Relaxed structures: MnC6N6H8O2

One point defect at a time was put into MnC6N6H8O2: H vacancy (site 2 of 3); Cu interstitial. The perfect cell has 46 atoms. Its lattice was held, and the atoms relaxed.

MnC6N6H8O2 (C2/m), spin-polarized, relaxed in r2SCAN+rVV10:
{"group": "C2/m", "cell": {"a": 12.064, "b": 7.484, "c": 6.429, "beta": 119.91}, "sites": [["C", "4i", 0.2353, 0, 0.8821], ["C", "8j", 0.0838, 0.3486, 0.3569], ["H", "4i", 0.1512, 0, 0.7035], ["H", "4i", 0.2367, 0.5, 0.7833], ["H", "8j", 0.2079, 0.3801, 0.0961], ["Mn", "2a", 0, 0, 0], ["N", "4i", 0.1231, 0.5, 0.4684], ["N", "8j", 0.0543, 0.2063, 0.2732], ["O", "4i", 0.1915, 0, 0.0517]]}

MnC6N6H8O2 (C2/m), spin-polarized, relaxed in rVV10:
{"group": "C2/m", "cell": {"a": 12.196, "b": 7.536, "c": 6.447, "beta": 120.1}, "sites": [["C", "4i", 0.235, 0, 0.8791], ["C", "8j", 0.0834, 0.3481, 0.3564], ["H", "4i", 0.1507, 0, 0.7001], ["H", "4i", 0.236, 0.5, 0.7822], ["H", "8j", 0.2086, 0.3802, 0.099], ["Mn", "2a", 0, 0, 0], ["N", "4i", 0.122, 0.5, 0.4677], ["N", "8j", 0.0546, 0.205, 0.2737], ["O", "4i", 0.1917, 0, 0.0511]]}

A neutral H vacancy (site 2 of 3) in MnC6N6H8O2 (C2/m), 46-atom cell, spin-polarized, relaxed in r2SCAN+rVV10:
45
Lattice="2.8438 -3.7421 5.5639 2.8438 3.7421 5.5639 -9.2202 -3.7421 5.6023" pbc="T T T"
H -0.429 0.008 3.897
N -3.099 -1.523 4.03
C 0.017 0.048 4.89
H 0.782 -0.73 4.971
H 0.471 1.031 5.044
H -5.536 -3.186 5.348
Mn -9.167 -3.73 5.597
O -1.027 -0.191 5.837
O -7.431 -3.568 5.941
H -0.581 -2.683 6.017
C -0.205 -3.704 6.112
H -0.702 -0.081 6.755
N 2.454 -2.174 6.957
H 0.157 -3.873 7.123
N -3.432 -1.552 7.086
N 2.57 2.21 7.117
C -3.218 -2.607 7.534
C 2.649 -1.135 7.453
C 2.703 1.13 7.535
C -3.125 -4.872 7.56
N -2.947 -3.724 8.135
N 2.88 -0.032 8.098
N -0.338 0 8.53
N -6.004 -3.725 8.741
C -0.292 1.145 9.141
C -6.183 -4.889 9.249
C -0.197 -1.118 9.176
C -6.075 -2.604 9.351
N -6.331 -5.993 9.61
H -3.834 0.35 9.565
N -0.062 -2.171 9.66
N -6.1 -1.526 9.804
H 3.469 -0.076 9.842
H -2.776 -3.683 9.948
H -3.278 -1.074 10.484
C -3.56 -0.018 10.56
O 3.744 -0.182 10.78
O -2.488 -3.577 10.877
Mn -0.348 -3.738 11.155
H 1.852 -0.684 11.442
H -3.977 -4.814 11.671
H -4.336 -3.051 11.657
C -3.56 -3.81 11.795
N -0.398 -2.21 12.699
H -3.151 -3.714 12.8

A neutral H vacancy (site 2 of 3) in MnC6N6H8O2 (C2/m), 46-atom cell, spin-polarized, relaxed in rVV10:
45
Lattice="2.8789 -3.768 5.5705 2.8789 3.768 5.5705 -9.317 -3.768 5.6002" pbc="T T T"
H -0.388 -0.043 3.906
N -3.217 -1.522 3.971
C 0.01 0.051 4.922
H 0.869 -0.624 5.038
H 0.323 1.089 5.101
H -5.548 -3.168 5.321
Mn -9.232 -3.723 5.581
Mn -3.23 -0.019 5.565
O -1.044 -0.345 5.836
O -7.483 -3.47 5.891
H -0.481 -2.686 6.043
C -0.161 -3.732 6.136
H -0.757 -0.18 6.772
N 2.512 -2.191 6.9
N -3.546 -1.608 7.022
H 0.2 -3.931 7.149
N 2.642 2.238 7.214
C 2.703 -1.157 7.428
C -3.354 -2.666 7.499
C -3.191 -4.951 7.564
C 2.759 1.13 7.588
N -3.123 -3.781 8.141
N 2.922 -0.067 8.111
N -0.348 -0.023 8.539
N -6.247 -3.667 8.732
C -0.337 1.148 9.121
C -6.344 -4.873 9.19
C -0.154 -1.136 9.197
C -6.172 -2.569 9.391
N -6.443 -6.008 9.5
H -3.78 0.269 9.525
N 0.025 -2.192 9.685
H 3.532 -0.128 9.849
H -2.813 -3.656 9.935
N -6.078 -1.499 9.881
H -3.265 -1.069 10.609
C -3.535 -0.002 10.565
O 3.819 -0.252 10.795
O -2.512 -3.489 10.865
H 1.888 -0.644 11.469
H -3.902 -4.86 11.682
H -4.401 -3.123 11.683
C -3.562 -3.822 11.81
N -0.339 -2.281 12.715
H -3.145 -3.694 12.814
